Relaxed structures: Sn

Hydrostatic pressure was applied to Sn. The atoms and the lattice relaxed at each pressure.

Sn (Fd-3m), relaxed in LDA (VASP):
{"group": "Fd-3m", "origin": 2, "cell": {"a": 6.477}, "sites": [["Sn", "8a", 0.125, 0.125, 0.125]]}

Sn (Fd-3m), relaxed in RPBE (Quantum ESPRESSO):
{"group": "Fd-3m", "origin": 2, "cell": {"a": 6.725}, "sites": [["Sn", "8a", 0.125, 0.125, 0.125]]}

Sn (Fd-3m), at 1.5 GPa, relaxed in LDA (VASP):
{"group": "Fd-3m", "origin": 2, "cell": {"a": 6.41}, "sites": [["Sn", "8a", 0.125, 0.125, 0.125]]}

Sn (Fd-3m), at 1.5 GPa, relaxed in RPBE (Quantum ESPRESSO):
{"group": "Fd-3m", "origin": 2, "cell": {"a": 6.632}, "sites": [["Sn", "8a", 0.125, 0.125, 0.125]]}

Sn (Fd-3m), at 1.5 GPa, relaxed in optB88-vdW (SIESTA):
{"group": "Fd-3m", "origin": 2, "cell": {"a": 6.594}, "sites": [["Sn", "8a", 0.125, 0.125, 0.125]]}

Sn (Fd-3m), at 3 GPa, relaxed in LDA (VASP):
{"group": "Fd-3m", "origin": 2, "cell": {"a": 6.354}, "sites": [["Sn", "8a", 0.125, 0.125, 0.125]]}

Sn (Fd-3m), at 3 GPa, relaxed in RPBE (Quantum ESPRESSO):
{"group": "Fd-3m", "origin": 2, "cell": {"a": 6.556}, "sites": [["Sn", "8a", 0.125, 0.125, 0.125]]}

Sn (Fd-3m), at 3 GPa, relaxed in optB88-vdW (SIESTA):
{"group": "Fd-3m", "origin": 2, "cell": {"a": 6.528}, "sites": [["Sn", "8a", 0.125, 0.125, 0.125]]}

Sn (Fd-3m), at 6 GPa, relaxed in LDA (VASP):
{"group": "Fd-3m", "origin": 2, "cell": {"a": 6.258}, "sites": [["Sn", "8a", 0.125, 0.125, 0.125]]}

Sn (Fd-3m), at 6 GPa, relaxed in RPBE (Quantum ESPRESSO):
{"group": "Fd-3m", "origin": 2, "cell": {"a": 6.434}, "sites": [["Sn", "8a", 0.125, 0.125, 0.125]]}

Sn (Fd-3m), at 6 GPa, relaxed in r2SCAN (VASP):
{"group": "Fd-3m", "origin": 2, "cell": {"a": 6.336}, "sites": [["Sn", "8a", 0.125, 0.125, 0.125]]}

Sn (Fd-3m), at 6 GPa, relaxed in optB88-vdW (SIESTA):
{"group": "Fd-3m", "origin": 2, "cell": {"a": 6.41}, "sites": [["Sn", "8a", 0.125, 0.125, 0.125]]}
